Relaxed structures: Tl2Fe3S4

One point defect at a time was put into Tl2Fe3S4: Fe vacancy (site 1 of 2); Tl vacancy; Fe-on-Tl antisite. The perfect cell has 36 atoms. Its lattice was held, and the atoms relaxed.

Tl2Fe3S4 (C2/m), relaxed in r2SCAN:
{"group": "C2/m", "cell": {"a": 11.581, "b": 12.964, "c": 5.127, "beta": 116.28}, "sites": [["Fe", "4g", 0, 0.2502, 0], ["Fe", "8j", 0.2468, 0.25, 0.2468], ["S", "8j", 0.1253, 0.1631, 0.8735], ["S", "8j", 0.1255, 0.3372, 0.3773], ["Tl", "4i", 0.1288, 0, 0.3814], ["Tl", "4i", 0.1288, 0.5, 0.876]]}

Tl2Fe3S4 (C2/m), relaxed in PBEsol:
{"group": "C2/m", "cell": {"a": 11.556, "b": 12.519, "c": 5.091, "beta": 116.14}, "sites": [["Fe", "4g", 0, 0.2502, 0], ["Fe", "8j", 0.2448, 0.25, 0.2448], ["S", "8j", 0.1237, 0.1623, 0.3808], ["S", "8j", 0.1239, 0.3379, 0.8669], ["Tl", "4i", 0.1298, 0, 0.8825], ["Tl", "4i", 0.1299, 0.5, 0.3775]]}

A neutral Fe vacancy (site 1 of 2) in Tl2Fe3S4 (C2/m), 36-atom cell, spin-polarized, relaxed in r2SCAN:
{"group": "C2", "cell": {"a": 11.581, "b": 12.964, "c": 10.253, "beta": 116.28}, "sites": [["Fe", "2a", 0, 0.2526, 0], ["Fe", "2b", 0, 0.2492, 0.5], ["Fe", "2b", 0, 0.7505, 0.5], ["Fe", "4c", 0.2355, 0.2471, 0.3601], ["Fe", "4c", 0.2399, 0.2496, 0.8705], ["Fe", "4c", 0.2433, 0.7481, 0.3657], ["Fe", "4c", 0.2438, 0.7545, 0.8707], ["S", "4c", 0.1219, 0.3581, 0.6841], ["S", "4c", 0.1223, 0.3613, 0.1828], ["S", "4c", 0.1235, 0.142, 0.4396], ["S", "4c", 0.1245, 0.1439, 0.9442], ["S", "4c", 0.1254, 0.6429, 0.6867], ["S", "4c", 0.13, 0.8526, 0.9473], ["S", "4c", 0.1309, 0.646, 0.1809], ["S", "4c", 0.1312, 0.854, 0.446], ["Tl", "4c", 0.1192, 0.9883, 0.1833], ["Tl", "4c", 0.123, 0.507, 0.9346], ["Tl", "4c", 0.1246, 0.9994, 0.6983], ["Tl", "4c", 0.1248, 0.5041, 0.4301]]}

A neutral Fe vacancy (site 1 of 2) in Tl2Fe3S4 (C2/m), 36-atom cell, spin-polarized, relaxed in PBEsol (doubtful):
{"group": "C2", "cell": {"a": 11.556, "b": 12.519, "c": 10.182, "beta": 116.14}, "sites": [["Fe", "2a", 0, 0.2489, 0], ["Fe", "2b", 0, 0.2512, 0.5], ["Fe", "2b", 0, 0.7463, 0.5], ["Fe", "4c", 0.245, 0.2517, 0.1228], ["Fe", "4c", 0.245, 0.2489, 0.6222], ["Fe", "4c", 0.2477, 0.7484, 0.6241], ["Fe", "4c", 0.2494, 0.2518, 0.8748], ["S", "4c", 0.1219, 0.1603, 0.4333], ["S", "4c", 0.1224, 0.3391, 0.1902], ["S", "4c", 0.1251, 0.837, 0.4361], ["S", "4c", 0.1252, 0.3455, 0.6855], ["S", "4c", 0.1263, 0.1558, 0.9391], ["S", "4c", 0.1268, 0.6597, 0.6926], ["S", "4c", 0.1335, 0.6553, 0.1922], ["S", "4c", 0.135, 0.8484, 0.9399], ["Tl", "4c", 0.1248, 0.9883, 0.1877], ["Tl", "4c", 0.127, 0.5051, 0.9421], ["Tl", "4c", 0.1297, 0.5081, 0.4367], ["Tl", "4c", 0.1309, 0.9986, 0.6893]]}

A neutral Tl vacancy in Tl2Fe3S4 (C2/m), 36-atom cell, spin-polarized, relaxed in r2SCAN:
35
Lattice="-2.5633 5.192 -6.4822 2.5633 -5.192 -6.4822 -10.2533 0 0" pbc="T T T"
S -3.937 -1.324 -11.216
S -1.218 1.323 -11.156
S -9.007 -1.296 -11.075
S -6.365 1.307 -11.063
Fe -2.566 -2.389 -9.769
Fe -2.591 2.455 -9.766
Fe -7.638 -2.493 -9.743
Fe -5.171 -0.109 -9.744
Fe -10.229 0.071 -9.719
Fe -7.72 2.511 -9.692
S -3.916 1.258 -8.378
S -6.369 -1.349 -8.256
S -1.24 -1.244 -8.337
S -9.019 1.329 -8.252
Tl -6.17 -4.074 -6.482
Tl -1.347 -3.969 -6.482
Tl -8.922 -1.309 -6.482
Tl -3.777 -1.256 -6.482
Tl -6.532 1.322 -6.482
Tl -1.258 1.419 -6.482
Tl -3.877 3.921 -6.482
S -6.369 -1.349 -4.708
S -9.019 1.329 -4.713
S -1.24 -1.244 -4.627
S -3.916 1.258 -4.586
Fe -7.72 2.511 -3.273
Fe -7.638 -2.493 -3.222
Fe -2.566 -2.389 -3.195
Fe -5.171 -0.109 -3.22
Fe -10.229 0.071 -3.245
Fe -2.591 2.455 -3.199
S -9.007 -1.296 -1.889
S -6.365 1.307 -1.902
S -1.218 1.323 -1.809
S -3.937 -1.324 -1.748

A neutral Tl vacancy in Tl2Fe3S4 (C2/m), 36-atom cell, spin-polarized, relaxed in PBEsol (doubtful):
35
Lattice="-2.5455 5.1872 -6.2594 2.5455 -5.1872 -6.2594 -10.1822 0 0" pbc="T T T"
S -8.86 -1.287 -10.485
S -3.812 -1.296 -10.494
S -6.389 1.269 -10.493
S -1.307 1.287 -10.508
Fe -5.096 -2.556 -9.378
Fe 0.001 -2.541 -9.391
Fe -10.181 0.001 -9.402
Fe -5.087 -0.004 -9.368
Fe -10.185 2.545 -9.408
Fe -5.096 2.544 -9.388
S -6.388 -1.298 -8.259
S -1.303 -1.282 -8.288
S -8.888 1.296 -8.3
S -3.788 1.297 -8.263
Tl -6.284 -3.928 -6.259
Tl -1.357 -3.904 -6.259
Tl -8.912 -1.385 -6.259
Tl -3.821 -1.31 -6.259
Tl -6.472 1.446 -6.259
Tl -1.148 1.454 -6.259
Tl -3.813 3.836 -6.259
S -6.388 -1.298 -4.26
S -3.788 1.297 -4.256
S -1.303 -1.282 -4.231
S -8.888 1.296 -4.219
Fe -5.087 -0.004 -3.151
Fe -5.096 -2.556 -3.141
Fe 0.001 -2.541 -3.128
Fe -10.181 0.001 -3.117
Fe -10.185 2.545 -3.111
Fe -5.096 2.544 -3.131
S -8.86 -1.287 -2.033
S -3.812 -1.296 -2.025
S -6.389 1.269 -2.026
S -1.307 1.287 -2.011

A neutral Fe-on-Tl antisite in Tl2Fe3S4 (C2/m), 36-atom cell, spin-polarized, relaxed in r2SCAN:
36
Lattice="-2.5633 5.192 -6.4822 2.5633 -5.192 -6.4822 -10.2533 0 0" pbc="T T T"
S -9.022 -1.16 -11.118
S -6.435 1.293 -11.123
S -1.263 1.364 -11.133
Fe -7.724 -2.432 -9.77
Fe -5.183 -0.078 -9.802
Fe -2.695 -2.447 -9.725
Fe -10.249 0.144 -9.669
Fe -7.744 2.492 -9.682
Fe -2.532 2.581 -9.704
S -3.903 1.277 -8.468
S -1.308 -1.225 -8.394
S -6.4 -1.314 -8.324
S -9.065 1.452 -8.155
S -6.56 3.849 -8.143
Tl -6.311 -3.942 -6.482
Tl -1.276 -3.86 -6.482
Tl -3.749 -1.366 -6.482
Tl -8.955 -1.27 -6.482
Tl -6.091 0.961 -6.482
Tl -1.437 1.402 -6.482
Fe -8.081 2.884 -6.482
Tl -3.871 3.984 -6.482
S -9.065 1.452 -4.81
S -6.56 3.849 -4.822
S -6.4 -1.314 -4.64
S -1.308 -1.225 -4.57
S -3.903 1.277 -4.497
Fe -10.249 0.144 -3.296
Fe -7.744 2.492 -3.282
Fe -2.532 2.581 -3.26
Fe -7.724 -2.432 -3.195
Fe -2.695 -2.447 -3.239
Fe -5.183 -0.078 -3.162
S -9.022 -1.16 -1.847
S -6.435 1.293 -1.841
S -1.263 1.364 -1.832

A neutral Fe-on-Tl antisite in Tl2Fe3S4 (C2/m), 36-atom cell, spin-polarized, relaxed in PBEsol (doubtful):
36
Lattice="-2.5455 5.1872 -6.2594 2.5455 -5.1872 -6.2594 -10.1822 0 0" pbc="T T T"
S -8.982 -1.134 -10.454
S -1.252 1.387 -10.459
S -6.489 1.378 -10.436
Fe -5.101 0.004 -9.587
Fe -0.042 -2.467 -9.351
Fe -5.162 2.576 -9.263
Fe -10.223 2.667 -9.281
Fe -10.216 0.127 -9.21
Fe -7.701 2.618 -9.125
S -6.314 -1.308 -8.407
S -3.758 1.218 -8.415
S -1.436 -1.231 -8.332
S -9.035 1.493 -7.919
S -6.474 3.82 -7.892
Tl -6.329 -3.822 -6.259
Tl -1.291 -3.821 -6.259
Tl -3.696 -1.479 -6.259
Tl -8.943 -1.31 -6.259
Tl -5.879 0.818 -6.259
Tl -1.505 1.492 -6.259
Fe -7.812 2.615 -6.259
Tl -3.816 3.959 -6.259
S -9.035 1.493 -4.6
S -6.474 3.82 -4.627
S -1.436 -1.231 -4.187
S -6.314 -1.308 -4.112
S -3.758 1.218 -4.104
Fe -7.701 2.618 -3.394
Fe -10.216 0.127 -3.309
Fe -5.162 2.576 -3.255
Fe -0.042 -2.467 -3.167
Fe -10.223 2.667 -3.238
Fe -5.101 0.004 -2.932
S -8.982 -1.134 -2.065
S -6.489 1.378 -2.083
S -1.252 1.387 -2.06
